Tetragonal EuGa4Al8 from first principles

The starting structure is that of YCu4Al8 (I4/mmm), with Y replaced by Eu, and Cu replaced by Ga.

VASP relaxed the atoms and the lattice in PBE+U, with PBE PAW potentials (Al, Ga_d, Eu), a 520 eV cutoff, Gaussian smearing of 0.1 eV, U = 6 eV on Eu f and 5×5×5 k-points along the computed cell's own vectors. The spins are collinear and spin–orbit coupling is left out, so no moment has an orbital part. An atom's moment is the part within a sphere round it, so the atoms' moments needn't add up to the cell's. In a test, a search of spin orders like the one below ended with antiparallel spins for three in four known antiferromagnets, and with parallel ones for seven in eight ferromagnets.

Computing times, on virtual CPUs of a shared Intel Xeon server
Method | k-points | Work | Runs | Total CPU time
PBE+U (VASP) | 5×5×5 | 1 cell of 13 atoms, relaxed | 10 | 9.8 h
A total includes any relaxation, mostly from another method's geometry, and further runs for band edges, spin states, other properties or references, whose cells and meshes can differ.

The PBE+U formation energy is against the pure elements, each relaxed by the same method, and has no fitted corrections. In a test on known compounds, such values lay typically 0.05 eV per atom from measured enthalpies, and over 0.18 in one case of ten. It doesn't show whether the crystal is stable against other compounds.

The crystal is tetragonal (I4/mmm). Its 13-atom cell in JSON:
{"lattice_angstrom": [[-4.6347, 4.6347, 2.8512], [4.6347, -4.6347, 2.8512], [4.6347, 4.6347, -2.8512]], "species": ["Al", "Al", "Al", "Al", "Al", "Al", "Al", "Al", "Ga", "Ga", "Ga", "Ga", "Eu"], "fractional": [[0.6426, 0.0, 0.6426], [0.0, 0.3574, 0.3574], [0.0, 0.6426, 0.6426], [0.3574, 0.0, 0.3574], [0.7216, 0.5, 0.2216], [0.5, 0.2784, 0.7784], [0.5, 0.7216, 0.2216], [0.2784, 0.5, 0.7784], [0.0, 0.5, 0.0], [0.5, 0.5, 0.5], [0.0, 0.0, 0.5], [0.5, 0.0, 0.0], [0.0, 0.0, 0.0]]}

Spin moments in μB, in the same order of atoms:
PBE+U: 0.00 0.00 0.00 0.00 0.00 0.00 0.00 0.00 0.00 0.00 0.00 0.00 6.73

Property | Method and value
Net spin moment of the 13-atom cell | PBE+U gives 7.19 μB
Formation energy | PBE+U gives −0.044 eV/atom
Volume | PBE+U gives 18.84 Å³ per atom

In PBE+U the state given has parallel spins, and no gap or one of under 0.1 eV. Its spins started with sizes of 7 μB on Eu. The crystal was first relaxed from a start with parallel spins, and two other patterns of signs were then tried at that geometry. The first state is the one given. The nearest other had antiparallel spins that cancel, and lay within 1 meV per atom of Eu of it, above or below. So small a difference leaves the true order open. The relaxation kept the symmetry of the atoms and their starting spins. Any distortions of under 0.02 Å were then averaged out.